Relaxed structures: NpSeO5

Sheets with different numbers of (001) layers were taken from layered NpSeO5, stacked as in the bulk. Each sheet stands free in vacuum, and its atoms and in-plane lattice relaxed.

NpSeO5 (P21/m), spin-polarized, relaxed in rVV10:
{"group": "P2_1/m", "cell": {"a": 4.266, "b": 9.363, "c": 5.335, "beta": 92.96}, "sites": [["Np", "2a", 0, 0, 0], ["O", "2e", 0.0174, 0.75, 0.781], ["O", "4f", 0.0162, 0.5975, 0.2904], ["O", "4f", 0.4997, 0.1007, 0.1451], ["Se", "2e", 0.3974, 0.75, 0.6695]]}

NpSeO5 (P21/m), spin-polarized, relaxed in r2SCAN+D3(BJ):
{"group": "P2_1/m", "cell": {"a": 4.205, "b": 9.288, "c": 5.31, "beta": 92.58}, "sites": [["Np", "2a", 0, 0, 0], ["O", "2e", 0.025, 0.75, 0.7797], ["O", "4f", 0.0114, 0.5947, 0.2844], ["O", "4f", 0.4929, 0.1042, 0.1393], ["Se", "2e", 0.4043, 0.75, 0.6765]]}

A sheet of NpSeO5 (P21/m), 1 layer, spin-polarized, relaxed in r2SCAN+D3(BJ):
14
Lattice="9.4962 0 0 0 4.26 0 0 0 16.5212" pbc="T T F"
Se 2.374 2.449 6.662
O 5.475 4.233 6.683
O 8.77 4.233 6.683
O 2.374 4.097 7.11
O 1.04 2.07 7.646
O 3.708 2.07 7.646
Np 0 0 8.261
Np 4.748 0 8.261
O 5.788 2.19 8.875
O 8.456 2.19 8.875
O 7.122 0.163 9.411
O 0.727 0.027 9.838
O 4.021 0.027 9.838
Se 7.122 1.811 9.859

A sheet of NpSeO5 (P21/m), 2 layers, spin-polarized, relaxed in r2SCAN+D3(BJ):
28
Lattice="9.3399 0 0 0 4.2337 0 0 0 21.8492" pbc="T T F"
Se 2.335 2.363 6.587
O 5.498 4.144 6.717
O 8.512 4.144 6.717
O 2.335 4.011 7.024
O 0.998 1.992 7.571
O 3.672 1.992 7.571
Np 4.688 4.167 8.253
Np 9.322 4.167 8.253
O 5.657 2.114 8.968
O 8.353 2.114 8.968
O 7.005 0.1 9.415
O 0.842 4.185 9.774
O 3.828 4.185 9.774
Se 7.005 1.726 9.951
Se 2.335 2.78 11.898
O 5.512 0.322 12.075
O 8.498 0.322 12.075
O 2.335 0.173 12.434
O 0.987 2.392 12.881
O 3.683 2.392 12.881
Np 0.018 0.34 13.596
Np 4.652 0.34 13.596
O 5.668 2.514 14.278
O 8.342 2.514 14.278
O 7.005 0.495 14.825
O 0.828 0.362 15.132
O 3.842 0.362 15.132
Se 7.005 2.144 15.262
